Relaxed structures: GaAl4AsSb4

In GaAl4AsSb4, every Al atom was replaced by B or In. Each began in the structure of GaAl4AsSb4, and the atoms and the lattice relaxed within its symmetry.

GaAl4AsSb4 (Cm), relaxed in r2SCAN (VASP):
{"group": "Cm", "cell": {"a": 14.235, "b": 4.297, "c": 10.514, "beta": 119.54}, "sites": [["Al", "2a", 0.0095, 0, 0.0169], ["Al", "2a", 0.0974, 0.5, 0.3843], ["Al", "2a", 0.2873, 0.5, 0.1969], ["Al", "2a", 0.403, 0, 0.6037], ["As", "2a", 0.0982, 0.5, 0.1491], ["Ga", "2a", 0.2028, 0, 0.7979], ["Sb", "2a", 0.0047, 0, 0.7596], ["Sb", "2a", 0.198, 0, 0.5425], ["Sb", "2a", 0.3026, 0.5, 0.9531], ["Sb", "2a", 0.3965, 0, 0.346]]}

GaAl4AsSb4 (Cm), relaxed in PBEsol (VASP):
{"group": "Cm", "cell": {"a": 14.206, "b": 4.29, "c": 10.49, "beta": 119.56}, "sites": [["Al", "2a", 0.0968, 0.5, 0.3961], ["Al", "2a", 0.2128, 0, 0.8032], ["Al", "2a", 0.4026, 0, 0.6154], ["Al", "2a", 0.4907, 0.5, 0.9831], ["As", "2a", 0.4021, 0, 0.8513], ["Ga", "2a", 0.2971, 0.5, 0.2022], ["Sb", "2a", 0.1034, 0.5, 0.6541], ["Sb", "2a", 0.1977, 0, 0.0473], ["Sb", "2a", 0.3019, 0.5, 0.4572], ["Sb", "2a", 0.4949, 0.5, 0.2402]]}

GaB4AsSb4 (Cm), relaxed in PBEsol (VASP):
{"group": "Cm", "cell": {"a": 12.415, "b": 3.738, "c": 9.25, "beta": 119.28}, "sites": [["As", "2a", 0.1052, 0.5, 0.1475], ["B", "2a", 0.0165, 0, 0.0226], ["B", "2a", 0.0923, 0.5, 0.3651], ["B", "2a", 0.294, 0.5, 0.2143], ["B", "2a", 0.396, 0, 0.5987], ["Ga", "2a", 0.1997, 0, 0.7933], ["Sb", "2a", 0.1912, 0, 0.5104], ["Sb", "2a", 0.3227, 0.5, 0.9893], ["Sb", "2a", 0.4005, 0, 0.3546], ["Sb", "2a", 0.4819, 0.5, 0.7543]]}

GaIn4AsSb4 (Cm), relaxed in r2SCAN (VASP):
{"group": "Cm", "cell": {"a": 14.971, "b": 4.515, "c": 11.047, "beta": 119.45}, "sites": [["As", "2a", 0.4035, 0, 0.849], ["Ga", "2a", 0.2972, 0.5, 0.2021], ["In", "2a", 0.0944, 0.5, 0.3941], ["In", "2a", 0.2138, 0, 0.8098], ["In", "2a", 0.4005, 0, 0.6068], ["In", "2a", 0.4947, 0.5, 0.9875], ["Sb", "2a", 0.105, 0.5, 0.6561], ["Sb", "2a", 0.2059, 0, 0.0617], ["Sb", "2a", 0.2986, 0.5, 0.4439], ["Sb", "2a", 0.4864, 0.5, 0.2389]]}

GaIn4AsSb4 (Cm), relaxed in PBEsol (VASP):
{"group": "Cm", "cell": {"a": 14.899, "b": 4.496, "c": 10.993, "beta": 119.51}, "sites": [["As", "2a", 0.0963, 0.5, 0.1507], ["Ga", "2a", 0.203, 0, 0.7982], ["In", "2a", 0.0051, 0, 0.0124], ["In", "2a", 0.0996, 0.5, 0.3934], ["In", "2a", 0.2863, 0.5, 0.1902], ["In", "2a", 0.4055, 0, 0.6058], ["Sb", "2a", 0.0135, 0, 0.7611], ["Sb", "2a", 0.2014, 0, 0.5561], ["Sb", "2a", 0.294, 0.5, 0.9383], ["Sb", "2a", 0.3952, 0, 0.3439]]}
